Crystal record: CsNaMgCdBi2 (Pmm2)

CsNaMgCdBi2 was derived from RbNaMg2Bi2 (P4mm) by replacing 50% of the Mg by Cd in an ordered pattern, then replacing Rb by Cs.

How was it computed?
The geometry is from HSE06 (our DFT code, 420 eV cutoff) under symmetry constraints. Single-point runs followed with r2SCAN+SOC (our DFT code) and SCAN+rVV10 (VASP). Values from the machine-learned potential MACE-MPA-0 follow a separate relaxation.

Computing times, on virtual CPUs of a shared AMD EPYC server
Method | k-points | One run
HSE06 (our DFT code) | 8×8×4 | 79 s on 8 CPUs
HSE06 (VASP) | 3×3×2 | not given
r2SCAN (our DFT code) | 8×8×4 | 2.3 min on 1 CPU
SCAN+rVV10 (VASP) | 8×8×4 | not given
r2SCAN+SOC (our DFT code) | 8×8×4 | 3.1 min on 2 CPUs
HSEsol (our DFT code) | 4×4×2 | 2 min on 1 CPU
MACE-MPA-0 | n/a | under 1 s on 1 CPU
One run is the wall time to compute the 6-atom cell from scratch, at fixed geometry with those k-points, plus any analysis of its bands, orbitals and charges, which differs between methods. Semilocal runs correct the energies, forces and stresses of HSE06 (VASP) for a coarse k-mesh, and a single run's time leaves them out.

SCAN+rVV10 is the meta-GGA SCAN with nonlocal correlation for dispersion forces. SCAN+rVV10 typically makes a semiconductor's gap 0.8 eV too narrow. The density of states is a broadened average over interpolated bands, and can be 20% or more from the value at the Fermi level itself.

Where are the atoms?
The crystal is orthorhombic (Pmm2). Its primitive cell in POSCAR format:
CsNaMgCdBi2
1.0
0 -4.7999 0
-4.8187 0 0
0 0 -9.5004
Na Cd Mg Cs Bi
1 1 1 1 2
Direct
0.5 0.5 0.6255
0 0.5 0.3763
0.5 0 0.3741
0 0 0.0012
0 0 0.5774
0.5 0.5 0.1923

What does the calculation predict?
Property | Method and value
Band gap (eV) | HSE06 gives 0.21, r2SCAN+SOC gives 0.00, SCAN+rVV10 gives 0.00
Formation energy (eV/atom) | HSE06 gives −0.447, MACE-MPA-0 gives −0.359
Volume per atom (Å³) | HSE06 gives 36.62, MACE-MPA-0 gives 37.25
Bulk modulus (GPa) | MACE-MPA-0 gives 16
Density of states at E_F (states/eV per atom) | r2SCAN+SOC gives 0.02, SCAN+rVV10 gives 0.06

Local-orbital LDA in the program CP2K disagrees on the volume per atom, giving 33.77 Å³.

What is known of its stability?
At 0 K, MACE-MPA-0 finds no imaginary vibration in a supercell of 24 atoms.